Relaxed structures: Ta2W3S10

In Ta2W3S10, one S atom in 20 (site 10 of 10) was replaced by O, Se or Br. All runs used one cell of 30 atoms, in which the atoms and the lattice relaxed.

Ta2W3S10 (P1), relaxed in r2SCAN+D3(BJ):
30
Lattice="-6.1428 1.6192 -0.0789 -0.0008 6.4738 0.0003 -1.9772 -1.6188 -13.899" pbc="T T T"
S -6.311 0.001 -12.395
S -6.311 3.237 -12.395
S -3.256 1.618 -11.878
S -3.256 4.855 -11.877
Ta -7.723 1.619 -11.237
Ta -7.724 4.855 -11.237
S -5.932 1.619 -9.55
S -5.933 4.856 -9.55
S -2.82 0 -9.036
S -2.821 3.237 -9.036
W -7.315 3.238 -8.403
W -7.316 6.474 -8.403
S -5.509 3.238 -6.801
S -5.509 6.475 -6.801
S -2.453 1.618 -6.279
S -2.454 4.855 -6.279
Ta -6.921 1.619 -5.65
Ta -6.922 4.856 -5.65
S -5.128 1.619 -3.956
S -5.128 4.856 -3.956
S -2.024 3.237 -3.445
S -2.024 6.474 -3.445
W -6.518 3.238 -2.819
W -6.518 6.474 -2.818
S -4.738 3.238 -1.214
S -4.739 6.474 -1.214
S -1.643 1.618 -0.707
S -1.643 4.855 -0.707
W -6.137 1.619 -0.102
W -6.137 4.856 -0.102

Ta2W3S10 (P1), relaxed in rVV10:
30
Lattice="-6.1843 1.6422 -0.0869 -0.0017 6.5624 0.0005 -2.0061 -1.6412 -14.0898" pbc="T T T"
S -6.354 0.002 -12.571
S -6.355 3.283 -12.571
S -3.305 1.64 -12.037
S -3.306 4.921 -12.037
Ta -7.788 1.641 -11.395
Ta -7.789 4.922 -11.394
S -5.967 1.642 -9.69
S -5.968 4.924 -9.69
S -2.866 -0.001 -9.16
S -2.867 3.281 -9.16
W -7.375 3.283 -8.527
W -7.376 6.564 -8.527
S -5.54 3.283 -6.901
S -5.541 6.564 -6.901
S -2.49 1.64 -6.364
S -2.491 4.921 -6.364
Ta -6.974 1.642 -5.733
Ta -6.975 4.923 -5.732
S -5.152 1.643 -4.02
S -5.153 4.924 -4.02
S -2.057 3.281 -3.494
S -2.058 6.562 -3.493
W -6.565 3.283 -2.866
W -6.566 6.564 -2.866
S -4.758 3.283 -1.239
S -4.758 6.564 -1.239
S -1.67 1.64 -0.717
S -1.671 4.921 -0.717
W -6.179 1.642 -0.11
W -6.179 4.923 -0.11

O substituting for S (site 10 of 10) in Ta2W3S10 (P1), 1 in 20, relaxed in r2SCAN+D3(BJ):
30
Lattice="-6.1502 1.6015 -0.0562 0.0082 6.4356 -0.0032 -1.9285 -1.6044 -13.8145" pbc="T T T"
S -6.288 0.003 -12.302
S -6.308 3.203 -12.283
S -3.235 1.636 -11.875
S -3.26 4.804 -11.898
Ta -1.6 -0.028 -11.109
Ta -1.576 3.254 -11.105
S -5.968 1.617 -9.473
S -5.946 4.809 -9.463
S -2.849 0.019 -8.995
S -2.844 3.21 -8.994
W -1.198 4.824 -8.299
W -1.195 1.619 -8.249
S -5.507 3.211 -6.739
S -5.551 6.428 -6.735
S -2.499 1.61 -6.214
S -2.448 4.833 -6.226
Ta -0.792 0.037 -5.52
Ta -0.792 3.183 -5.524
S -5.119 1.575 -3.908
S -5.122 4.847 -3.914
S -1.996 3.26 -3.361
S -1.987 6.401 -3.366
W -6.499 3.212 -2.781
W -6.458 6.431 -2.681
S -4.723 3.212 -1.162
S -4.592 6.42 -1.179
O -1.137 4.826 -0.78
S -1.612 1.614 -0.708
W -6.113 4.876 -0.118
W -6.105 7.98 -0.125

O substituting for S (site 10 of 10) in Ta2W3S10 (P1), 1 in 20, relaxed in rVV10:
30
Lattice="-6.1865 1.6232 -0.0621 0.0086 6.5242 -0.0025 -1.9518 -1.6282 -14.0042" pbc="T T T"
S -6.328 0 -12.469
S -6.337 3.246 -12.459
S -3.297 4.871 -12.054
S -3.285 1.658 -12.04
Ta -1.62 -0.016 -11.256
Ta -1.596 3.281 -11.25
S -5.994 1.631 -9.608
S -5.973 4.879 -9.6
S -2.892 0.012 -9.119
S -2.888 3.259 -9.118
W -1.212 1.64 -8.374
W -1.212 4.889 -8.404
S -5.543 3.254 -6.833
S -5.568 6.516 -6.832
S -2.523 1.632 -6.3
S -2.49 4.899 -6.308
Ta -0.801 0.023 -5.59
Ta -0.801 3.241 -5.593
S -5.133 1.603 -3.971
S -5.136 4.905 -3.976
S -2.027 3.3 -3.407
S -2.018 6.494 -3.412
W -6.538 3.256 -2.82
W -6.495 6.518 -2.74
S -4.736 3.255 -1.18
S -4.604 6.508 -1.204
O -1.155 4.891 -0.794
S -1.636 1.636 -0.715
W -6.15 4.944 -0.126
W -6.143 8.088 -0.129

Se substituting for S (site 10 of 10) in Ta2W3S10 (P1), 1 in 20, relaxed in r2SCAN+D3(BJ):
30
Lattice="-6.1684 1.6203 -0.0736 0.0015 6.4869 -0.0003 -1.9735 -1.6216 -13.9263" pbc="T T T"
S -6.331 -0.002 -12.41
S -6.329 3.242 -12.411
S -3.247 1.617 -11.885
S -3.24 4.871 -11.882
Ta -7.737 4.857 -11.251
Ta -7.733 1.626 -11.246
S -5.938 1.617 -9.561
S -5.943 4.867 -9.564
S -2.801 3.247 -9.051
S -2.803 -0.003 -9.05
W -7.323 3.24 -8.422
W -7.32 6.488 -8.41
S -5.522 3.242 -6.81
S -5.51 6.485 -6.812
S -2.43 1.623 -6.301
S -2.441 4.865 -6.298
Ta -6.932 1.612 -5.665
Ta -6.93 4.872 -5.663
S -5.15 1.626 -3.959
S -5.146 4.858 -3.958
S -2.02 0.011 -3.473
S -2.019 3.234 -3.473
W -6.549 6.485 -2.85
W -6.542 3.243 -2.818
S -4.767 3.239 -1.211
S -4.808 6.487 -1.208
S -1.648 1.621 -0.71
Se -1.799 4.866 -0.692
W -6.168 1.639 -0.083
W -6.167 4.845 -0.085

Se substituting for S (site 10 of 10) in Ta2W3S10 (P1), 1 in 20, relaxed in rVV10:
30
Lattice="-6.2109 1.6432 -0.081 0.0008 6.5758 0.0001 -2.0016 -1.6445 -14.1169" pbc="T T T"
S -6.371 -0.002 -12.586
S -6.376 3.287 -12.582
S -3.292 1.638 -12.042
S -3.291 4.938 -12.041
Ta -7.798 1.642 -11.402
Ta -7.802 4.931 -11.406
S -5.973 1.642 -9.7
S -5.978 4.931 -9.704
S -2.847 -0.001 -9.173
S -2.846 3.288 -9.175
W -7.381 3.286 -8.541
W -7.38 6.576 -8.538
S -5.549 3.287 -6.911
S -5.545 6.575 -6.912
S -2.469 1.645 -6.385
S -2.473 4.931 -6.384
Ta -6.984 1.64 -5.747
Ta -6.982 4.933 -5.746
S -5.173 1.647 -4.023
S -5.17 4.927 -4.022
S -2.053 0.008 -3.523
S -2.052 3.28 -3.523
W -6.591 3.287 -2.869
W -6.597 6.574 -2.895
S -4.789 3.284 -1.237
S -4.83 6.577 -1.23
S -1.674 1.643 -0.723
Se -1.836 4.933 -0.699
W -6.21 1.663 -0.089
W -6.211 4.911 -0.091

Br substituting for S (site 10 of 10) in Ta2W3S10 (P1), 1 in 20, relaxed in r2SCAN+D3(BJ):
30
Lattice="-6.1928 1.6163 -0.065 0.0034 6.4779 0.001 -1.9634 -1.6227 -13.9152" pbc="T T T"
W -1.966 -1.586 -13.902
W -1.966 1.579 -13.903
S -6.338 0.001 -12.401
S -6.344 3.224 -12.394
S -3.241 1.608 -11.856
S -3.242 4.865 -11.857
Ta -7.748 1.61 -11.206
Ta -7.751 4.855 -11.241
S -5.942 1.613 -9.556
S -5.951 4.853 -9.559
S -2.795 -0.001 -9.041
S -2.785 3.238 -9.048
W -7.33 3.235 -8.411
W -7.329 6.472 -8.412
S -5.529 3.234 -6.799
S -5.52 6.473 -6.804
S -2.415 1.62 -6.302
S -2.424 4.857 -6.304
Ta -6.942 1.606 -5.653
Ta -6.938 4.862 -5.648
S -5.16 1.612 -3.944
S -5.155 4.857 -3.942
S -2.019 0.016 -3.481
S -2.018 3.223 -3.481
W -6.576 6.474 -2.864
W -6.559 3.235 -2.804
S -4.789 3.231 -1.182
S -4.869 6.478 -1.187
S -1.652 1.62 -0.709
Br -1.867 4.862 -0.686

Br substituting for S (site 10 of 10) in Ta2W3S10 (P1), 1 in 20, relaxed in rVV10:
30
Lattice="-6.2329 1.6379 -0.0729 0.0042 6.5673 0.0009 -1.9919 -1.645 -14.1068" pbc="T T T"
W -1.994 -1.604 -14.09
W -1.994 1.598 -14.092
S -6.377 0 -12.576
S -6.385 3.268 -12.568
S -3.288 1.631 -12.016
S -3.29 4.933 -12.017
Ta -7.811 1.631 -11.366
Ta -7.813 4.923 -11.399
S -5.975 1.635 -9.695
S -5.983 4.919 -9.699
S -2.839 -0.001 -9.165
S -2.829 3.282 -9.172
W -7.386 3.278 -8.535
W -7.385 6.561 -8.536
S -5.556 3.278 -6.901
S -5.549 6.561 -6.905
S -2.452 1.642 -6.388
S -2.458 4.924 -6.39
Ta -6.992 1.63 -5.737
Ta -6.988 4.926 -5.733
S -5.181 1.633 -4.009
S -5.176 4.924 -4.007
S -2.051 0.016 -3.531
S -2.049 3.268 -3.531
W -6.603 3.278 -2.853
W -6.62 6.562 -2.914
S -4.805 3.274 -1.208
S -4.891 6.567 -1.21
S -1.679 1.642 -0.72
Br -1.904 4.93 -0.694
